Relaxed structures: Ag2Sn

In Ag2Sn, one Ag atom in 18 (13-fold site) was replaced by Zn, Cd or Pb. All runs used one cell of 27 atoms, in which the atoms and the lattice relaxed.

Ag2Sn (P-62m), relaxed in r2SCAN:
{"group": "P-62m", "cell": {"a": 8.142, "c": 3.137}, "sites": [["Ag", "3f", 0, 0.6362, 0], ["Ag", "3g", 0, 0.3042, 0.5], ["Sn", "1a", 0, 0, 0], ["Sn", "2d", "1/3", "2/3", 0.5]]}

Ag2Sn (P-62m), relaxed in PBEsol:
{"group": "P-62m", "cell": {"a": 8.056, "c": 3.086}, "sites": [["Ag", "3f", 0, 0.6378, 0], ["Ag", "3g", 0, 0.305, 0.5], ["Sn", "1a", 0, 0, 0], ["Sn", "2d", "1/3", "2/3", 0.5]]}

Ag2Sn (P-62m), relaxed in HISS:
{"group": "P-62m", "cell": {"a": 8.171, "c": 3.133}, "sites": [["Ag", "3f", 0, 0.6354, 0], ["Ag", "3g", 0, 0.3034, 0.5], ["Sn", "1a", 0, 0, 0], ["Sn", "2d", "1/3", "2/3", 0.5]]}

Ag2Sn (P-62m), relaxed in HSE06:
{"group": "P-62m", "cell": {"a": 8.178, "c": 3.149}, "sites": [["Ag", "3f", 0, 0.3643, 0], ["Ag", "3g", 0, 0.6964, 0.5], ["Sn", "1a", 0, 0, 0], ["Sn", "2d", "1/3", "2/3", 0.5]]}

Zn substituting for Ag (13-fold site) in Ag2Sn (P-62m), 1 in 18, relaxed in r2SCAN:
{"group": "Amm2", "cell": {"a": 9.487, "b": 14.104, "c": 8.102}, "sites": [["Ag", "2b", 0.5, 0, 0.6927], ["Ag", "4c", 0.159, 0, 0.7097], ["Ag", "4c", 0.3365, 0, 0.3622], ["Ag", "4d", 0, 0.1782, 0.8289], ["Ag", "4e", 0.5, 0.1538, 0.1456], ["Ag", "8f", 0.1843, 0.1581, 0.1446], ["Ag", "8f", 0.3339, 0.1802, 0.8119], ["Sn", "2a", 0, 0, 0.0347], ["Sn", "4c", 0.3347, 0, 0.9985], ["Sn", "4e", 0.5, 0.1664, 0.495], ["Sn", "8f", 0.1636, 0.162, 0.4961], ["Zn", "2a", 0, 0, 0.3823]]}

Zn substituting for Ag (13-fold site) in Ag2Sn (P-62m), 1 in 18, relaxed in PBEsol:
{"group": "Amm2", "cell": {"a": 9.299, "b": 13.943, "c": 8.041}, "sites": [["Ag", "2b", 0.5, 0, 0.6968], ["Ag", "4c", 0.1656, 0, 0.7028], ["Ag", "4c", 0.3358, 0, 0.3633], ["Ag", "4d", 0, 0.1797, 0.8191], ["Ag", "4e", 0.5, 0.1528, 0.1539], ["Ag", "8f", 0.1729, 0.1566, 0.1463], ["Ag", "8f", 0.3332, 0.1808, 0.8176], ["Sn", "2a", 0, 0, 0.014], ["Sn", "4c", 0.3343, 0, 0.002], ["Sn", "4e", 0.5, 0.1673, 0.5019], ["Sn", "8f", 0.1653, 0.1629, 0.4956], ["Zn", "2a", 0, 0, 0.3647]]}

Zn substituting for Ag (13-fold site) in Ag2Sn (P-62m), 1 in 18, relaxed in HSE06:
{"group": "Amm2", "cell": {"a": 9.475, "b": 14.143, "c": 8.171}, "sites": [["Ag", "2b", 0.5, 0, 0.6976], ["Ag", "4c", 0.1669, 0, 0.704], ["Ag", "4c", 0.3346, 0, 0.3642], ["Ag", "4d", 0, 0.181, 0.8191], ["Ag", "4e", 0.5, 0.1527, 0.152], ["Ag", "8f", 0.173, 0.155, 0.1473], ["Ag", "8f", 0.3338, 0.1819, 0.8164], ["Sn", "2a", 0, 0, 0.0124], ["Sn", "4c", 0.3348, 0, 0.0016], ["Sn", "4e", 0.5, 0.1666, 0.5004], ["Sn", "8f", 0.1652, 0.1635, 0.497], ["Zn", "2a", 0, 0, 0.3642]]}

Cd substituting for Ag (13-fold site) in Ag2Sn (P-62m), 1 in 18, relaxed in r2SCAN:
{"group": "Amm2", "cell": {"a": 9.485, "b": 14.175, "c": 8.135}, "sites": [["Ag", "2b", 0.5, 0, 0.7002], ["Ag", "4c", 0.1839, 0, 0.6925], ["Ag", "4c", 0.3395, 0, 0.3655], ["Ag", "4d", 0, 0.184, 0.8139], ["Ag", "4e", 0.5, 0.152, 0.1553], ["Ag", "8f", 0.1656, 0.1508, 0.1503], ["Ag", "8f", 0.3355, 0.182, 0.8214], ["Cd", "2a", 0, 0, 0.3556], ["Sn", "2a", 0, 0, 0.9827], ["Sn", "4c", 0.3339, 0, 0.0043], ["Sn", "4e", 0.5, 0.1672, 0.5041], ["Sn", "8f", 0.1692, 0.1684, 0.5008]]}

Cd substituting for Ag (13-fold site) in Ag2Sn (P-62m), 1 in 18, relaxed in PBEsol:
{"group": "Amm2", "cell": {"a": 9.34, "b": 14.025, "c": 8.043}, "sites": [["Ag", "2b", 0.5, 0, 0.6991], ["Ag", "4c", 0.1805, 0, 0.6901], ["Ag", "4c", 0.3384, 0, 0.3645], ["Ag", "4d", 0, 0.1832, 0.8141], ["Ag", "4e", 0.5, 0.152, 0.1561], ["Ag", "8f", 0.1648, 0.1505, 0.1511], ["Ag", "8f", 0.3354, 0.1809, 0.8224], ["Cd", "2a", 0, 0, 0.3556], ["Sn", "2a", 0, 0, 0.9813], ["Sn", "4c", 0.3335, 0, 0.0038], ["Sn", "4e", 0.5, 0.1672, 0.5045], ["Sn", "8f", 0.1697, 0.1692, 0.5009]]}

Cd substituting for Ag (13-fold site) in Ag2Sn (P-62m), 1 in 18, relaxed in HSE06:
{"group": "Amm2", "cell": {"a": 9.509, "b": 14.237, "c": 8.177}, "sites": [["Ag", "2b", 0.5, 0, 0.6984], ["Ag", "4c", 0.1763, 0, 0.6941], ["Ag", "4c", 0.3375, 0, 0.365], ["Ag", "4d", 0, 0.1835, 0.8158], ["Ag", "4e", 0.5, 0.1518, 0.1528], ["Ag", "8f", 0.1675, 0.1502, 0.1515], ["Ag", "8f", 0.3353, 0.1819, 0.8193], ["Cd", "2a", 0, 0, 0.3603], ["Sn", "2a", 0, 0, 0.9889], ["Sn", "4c", 0.3342, 0, 0.0018], ["Sn", "4e", 0.5, 0.1668, 0.5016], ["Sn", "8f", 0.1694, 0.1689, 0.5017]]}

Pb substituting for Ag (13-fold site) in Ag2Sn (P-62m), 1 in 18, relaxed in r2SCAN (doubtful: the cells may differ in a second way, such as a distortion that only some of them made, so their differences needn't come from the stated change):
{"group": "Amm2", "cell": {"a": 10.139, "b": 14.204, "c": 7.89}, "sites": [["Ag", "2b", 0.5, 0, 0.7368], ["Ag", "4c", 0.211, 0, 0.6911], ["Ag", "4c", 0.3606, 0, 0.3884], ["Ag", "4d", 0, 0.1845, 0.7743], ["Ag", "4e", 0.5, 0.1419, 0.171], ["Ag", "8f", 0.1414, 0.1556, 0.1208], ["Ag", "8f", 0.3499, 0.1726, 0.8458], ["Pb", "2a", 0, 0, 0.3585], ["Sn", "2a", 0, 0, 0.9388], ["Sn", "4c", 0.314, 0, 0.0343], ["Sn", "4e", 0.5, 0.1728, 0.5268], ["Sn", "8f", 0.194, 0.1683, 0.4819]]}

Pb substituting for Ag (13-fold site) in Ag2Sn (P-62m), 1 in 18, relaxed in PBEsol:
{"group": "Amm2", "cell": {"a": 9.577, "b": 14.208, "c": 7.938}, "sites": [["Ag", "2b", 0.5, 0, 0.7131], ["Ag", "4c", 0.2046, 0, 0.6878], ["Ag", "4c", 0.3508, 0, 0.3722], ["Ag", "4d", 0, 0.1912, 0.8054], ["Ag", "4e", 0.5, 0.1495, 0.1637], ["Ag", "8f", 0.1585, 0.1528, 0.1374], ["Ag", "8f", 0.3398, 0.1791, 0.8319], ["Pb", "2a", 0, 0, 0.3462], ["Sn", "2a", 0, 0, 0.9459], ["Sn", "4c", 0.3285, 0, 0.0165], ["Sn", "4e", 0.5, 0.1696, 0.5156], ["Sn", "8f", 0.1775, 0.1691, 0.4987]]}

Pb substituting for Ag (13-fold site) in Ag2Sn (P-62m), 1 in 18, relaxed in HISS (doubtful: it relaxed to a cell whose proportions differ from the given one's by over 8%):
{"group": "Amm2", "cell": {"a": 9.608, "b": 14.36, "c": 8.141}, "sites": [["Ag", "2b", 0.5, 0, 0.7097], ["Ag", "4c", 0.1899, 0, 0.6925], ["Ag", "4c", 0.3482, 0, 0.3699], ["Ag", "4d", 0, 0.1875, 0.8054], ["Ag", "4e", 0.5, 0.1497, 0.1591], ["Ag", "8f", 0.1625, 0.1529, 0.1424], ["Ag", "8f", 0.3392, 0.1792, 0.8264], ["Pb", "2a", 0, 0, 0.3555], ["Sn", "2a", 0, 0, 0.9686], ["Sn", "4c", 0.3289, 0, 0.0112], ["Sn", "4e", 0.5, 0.1688, 0.5098], ["Sn", "8f", 0.1803, 0.1696, 0.4988]]}

Pb substituting for Ag (13-fold site) in Ag2Sn (P-62m), 1 in 18, relaxed in HSE06:
{"group": "Amm2", "cell": {"a": 9.638, "b": 14.392, "c": 8.147}, "sites": [["Ag", "2b", 0.5, 0, 0.7101], ["Ag", "4c", 0.1936, 0, 0.691], ["Ag", "4c", 0.3484, 0, 0.3703], ["Ag", "4d", 0, 0.1883, 0.8054], ["Ag", "4e", 0.5, 0.1497, 0.1606], ["Ag", "8f", 0.1626, 0.1529, 0.142], ["Ag", "8f", 0.3389, 0.1794, 0.8274], ["Pb", "2a", 0, 0, 0.3523], ["Sn", "2a", 0, 0, 0.9634], ["Sn", "4c", 0.3292, 0, 0.012], ["Sn", "4e", 0.5, 0.1689, 0.5111], ["Sn", "8f", 0.1788, 0.1695, 0.499]]}
